Relaxed structures: Al2PSb

One point defect at a time was put into Al2PSb: Al vacancy (next to 1 P and 3 Sb); Sb-on-P antisite; Al interstitial. The perfect cell has 36 atoms. Its lattice was held, and the atoms relaxed.

A neutral Al vacancy (next to 1 P and 3 Sb) in Al2PSb (P3m1), 36-atom cell, relaxed in r2SCAN:
{"group": "R3m", "cell": {"a": 12.306, "c": 20.361}, "sites": [["Al", "3a", 0, 0, 0.233], ["Al", "3a", 0, 0, 0.5626], ["Al", "9b", 0.212, 0.106, 0.0475], ["Al", "9b", 0.2209, 0.1105, 0.7153], ["Al", "9b", 0.2212, 0.4424, 0.0466], ["Al", "18c", 0.0097, 0.3408, 0.5648], ["P", "3a", 0, 0, 0.01], ["P", "3a", 0, 0, 0.3491], ["P", "3a", 0, 0, 0.6783], ["P", "18c", 0.0023, 0.3342, 0.6815], ["Sb", "9b", 0.1864, 0.0932, 0.8467], ["Sb", "9b", 0.2209, 0.4418, 0.1783], ["Sb", "9b", 0.2217, 0.4435, 0.8459]]}

A neutral Al vacancy (next to 1 P and 3 Sb) in Al2PSb (P3m1), 36-atom cell, relaxed in PBEsol:
{"group": "R3m", "cell": {"a": 12.273, "c": 20.289}, "sites": [["Al", "3a", 0, 0, 0.2334], ["Al", "3a", 0, 0, 0.5625], ["Al", "9b", 0.2112, 0.1056, 0.0469], ["Al", "9b", 0.2206, 0.1103, 0.716], ["Al", "9b", 0.221, 0.442, 0.046], ["Al", "18c", 0.0109, 0.3409, 0.5649], ["P", "3a", 0, 0, 0.0063], ["P", "3a", 0, 0, 0.3497], ["P", "3a", 0, 0, 0.6786], ["P", "18c", 0.0026, 0.334, 0.682], ["Sb", "9b", 0.1811, 0.0905, 0.8477], ["Sb", "9b", 0.2207, 0.4414, 0.178], ["Sb", "9b", 0.2215, 0.443, 0.8457]]}

A neutral Sb-on-P antisite in Al2PSb (P3m1), 36-atom cell, relaxed in r2SCAN:
{"group": "R3m", "cell": {"a": 12.306, "c": 20.361}, "sites": [["Al", "3a", 0, 0, 0.23], ["Al", "3a", 0, 0, 0.5637], ["Al", "3a", 0, 0, 0.8866], ["Al", "9b", 0.2136, 0.4273, 0.7183], ["Al", "9b", 0.2217, 0.4433, 0.38], ["Al", "9b", 0.2218, 0.1109, 0.3818], ["Al", "18c", 0.0001, 0.3348, 0.2314], ["P", "3a", 0, 0, 0.3474], ["P", "3a", 0, 0, 0.6808], ["P", "18c", 0.0029, 0.3336, 0.3479], ["Sb", "3a", 0, 0, 0.0147], ["Sb", "9b", 0.2203, 0.4406, 0.5097], ["Sb", "9b", 0.2209, 0.4419, 0.8481], ["Sb", "9b", 0.222, 0.4439, 0.1792]]}

A neutral Sb-on-P antisite in Al2PSb (P3m1), 36-atom cell, relaxed in PBEsol:
{"group": "R3m", "cell": {"a": 12.273, "c": 20.289}, "sites": [["Al", "3a", 0, 0, 0.2301], ["Al", "3a", 0, 0, 0.5637], ["Al", "3a", 0, 0, 0.8865], ["Al", "9b", 0.2135, 0.4271, 0.7182], ["Al", "9b", 0.2217, 0.4434, 0.3794], ["Al", "9b", 0.2218, 0.1109, 0.3816], ["Al", "18c", 0.0017, 0.3334, 0.5649], ["P", "3a", 0, 0, 0.3476], ["P", "3a", 0, 0, 0.6811], ["P", "18c", 0.0027, 0.3334, 0.3482], ["Sb", "3a", 0, 0, 0.0149], ["Sb", "9b", 0.2202, 0.4405, 0.5093], ["Sb", "9b", 0.2209, 0.4419, 0.8482], ["Sb", "9b", 0.2219, 0.4438, 0.1791]]}

A neutral Al interstitial in Al2PSb (P3m1), 36-atom cell, relaxed in r2SCAN:
{"group": "R3m", "cell": {"a": 12.306, "c": 20.361}, "sites": [["Al", "3a", 0, 0, 0.8952], ["Al", "9b", 0.1081, 0.5541, 0.4891], ["Al", "9b", 0.1104, 0.2208, 0.1575], ["Al", "9b", 0.1106, 0.2212, 0.493], ["Al", "9b", 0.2108, 0.1054, 0.3456], ["Al", "9b", 0.2215, 0.4431, 0.3428], ["Al", "9b", 0.2222, 0.4444, 0.6741], ["P", "9b", 0.2188, 0.1094, 0.1237], ["P", "9b", 0.2203, 0.4405, 0.4595], ["P", "9b", 0.2219, 0.1109, 0.461], ["Sb", "9b", 0.1006, 0.5503, 0.6231], ["Sb", "9b", 0.1103, 0.5552, 0.9554], ["Sb", "9b", 0.1107, 0.2213, 0.6241]]}

A neutral Al interstitial in Al2PSb (P3m1), 36-atom cell, relaxed in PBEsol:
{"group": "R3m", "cell": {"a": 12.273, "c": 20.289}, "sites": [["Al", "3a", 0, 0, 0.2274], ["Al", "9b", 0.1054, 0.5527, 0.8215], ["Al", "9b", 0.1104, 0.2208, 0.4903], ["Al", "9b", 0.1107, 0.2215, 0.8266], ["Al", "9b", 0.2093, 0.1046, 0.6794], ["Al", "9b", 0.2206, 0.1103, 0.3397], ["Al", "9b", 0.2216, 0.4431, 0.6772], ["P", "9b", 0.2174, 0.1087, 0.4565], ["P", "9b", 0.2209, 0.4417, 0.7943], ["P", "9b", 0.2219, 0.1109, 0.7951], ["Sb", "9b", 0.0987, 0.5494, 0.9555], ["Sb", "9b", 0.1096, 0.5548, 0.2884], ["Sb", "9b", 0.1106, 0.2212, 0.9579]]}
